Tetragonal La4P3Se from first principles

This crystal was built from Y4P3Se (I4/mmm) by replacing Y by La.

Method
The geometry is from r2SCAN (our DFT code, 500 eV cutoff) under symmetry constraints. Values from PBEsol (our DFT code) and the machine-learned potential SevenNet-0 follow a separate relaxation.

Computing times, on virtual CPUs of a shared AMD EPYC server
Method | k-points | One run
r2SCAN (our DFT code) | 9×9×9 | 83 s on 1 CPU
PBEsol (our DFT code) | 9×9×9 | 56 s on 1 CPU
LAK (VASP) | 9×9×9 | not given
HSE06 (our DFT code) | 7×7×7 | 53 s on 8 CPUs
HSE12s (our DFT code) | 7×7×7 | 60 s on 8 CPUs
SevenNet-0 | n/a | under 1 s on 1 CPU
One run is the wall time to compute the 8-atom cell from scratch, at fixed geometry with those k-points, plus any analysis of its bands, orbitals and charges, which differs between methods.

The formation energy's elemental references include orthorhombic P. The resistivity is only the part that phonons cause in a perfect, ordered crystal, by the Boltzmann equation with harmonic phonons and no thermal expansion. In tests, half of 74 compounds measured 1.1 to 2 times r2SCAN's value, or 1.2 to 2.1 times PBEsol's, in part from their defects. A quarter measured more, carbides often several times as much, and a few about a third less than was computed. The mean over directions is the inverse of the mean conductivity, and is near a polycrystal's value. The density of states is a broadened average over interpolated bands, and can be 20% or more from the value at the Fermi level itself.

Structure
Tetragonal, I4/mmm (No. 139), with a = 6.074 Å, c = 12.145 Å
P 2a (0, 0, 0), 4d (0, 1/2, 1/4)
Se 2b (0, 0, 1/2)
La 4c (0, 1/2, 0), 4e (0, 0, 0.2435)

Properties
Property | r2SCAN | PBEsol | SevenNet-0
Formation energy (eV/atom) | −1.991 | −1.732 | −1.739
Volume per atom (Å³) | 28.00 | 26.82 | 27.86
Resistivity from phonons at 300 K (mean over directions), in μΩ cm | 24.0 | 24.1 | n/a
Bulk modulus (GPa) | n/a | 80 | 70
Density of states at E_F (states/eV per atom) | 0.25 | 0.26 | n/a
Shear modulus (GPa) | n/a | 46 | 31

It has no band gap in r2SCAN, and the states at the Fermi level are mainly La d. It has none in HSE06 or HSE12s either. GAM in the program VASP disagrees on the density of states at E_F, giving 0.48 states/eV per atom.

Stability
At 0 K, r2SCAN finds no imaginary vibration in a supercell of 64 atoms.